Crystal record: SnC8Si (Cm)

SnC8Si was derived from SnGe8Si (Cm; itself made from Ge by substitution) by replacing Ge by C.

We optimised the atoms and lattice with plane-wave PBEsol, keeping the symmetry. For comparison we relaxed it with the machine-learned potential PET-OMat-S.

Computing times, on virtual CPUs of a shared Intel Xeon (Granite Rapids) server
Method | k-points | One run
PBEsol | 11×11×11 | 2.4 min on 2 CPUs
r2SCAN | 11×11×11 | 2.7 min on 2 CPUs
PET-OMat-S | n/a | under 1 s on 1 CPU
One run is the wall time to compute the 10-atom cell from scratch, at fixed geometry with those k-points, plus any analysis of its bands, orbitals and charges, which differs between methods.

The density of states is a broadened average over interpolated bands, and can be 20% or more from the value at the Fermi level itself. The formation energy's elemental references include diamond-cubic C.

Monoclinic, Cm (No. 8), with a = 9.242 Å, b = 2.792 Å, c = 7.108 Å, β = 117.4°
Si 2a (0.409, 0, 0.355)
C 2a (0.956, 0, 0.929), 2a (0.633, 0, 0.475), 2a (0.215, 0, 0.592), 2a (0.190, 0, 0.800), 2a (0.788, 0, 0.926), 2a (0.827, 0, 0.165), 2a (0.393, 0, 0.615), 2a (0.990, 0, 0.740)
Sn 2a (0.598, 0, 0.154)

At 0 K, PBEsol finds no imaginary vibration at the zone centre. In PBEsol it is unstable against its elements.

Formation energy (eV/atom): PBEsol gives 0.744, PET-OMat-S gives 0.735
Volume per atom (Å³): PBEsol gives 8.14, PET-OMat-S gives 8.29
Bulk modulus (GPa): PET-OMat-S gives 261
Density of states at E_F (states/eV per atom): PBEsol gives 0.09
Highest phonon at Γ (cm⁻¹): PBEsol gives 1119, PET-OMat-S gives 1119

It has no band gap in PBEsol, and the states at the Fermi level are mainly C p.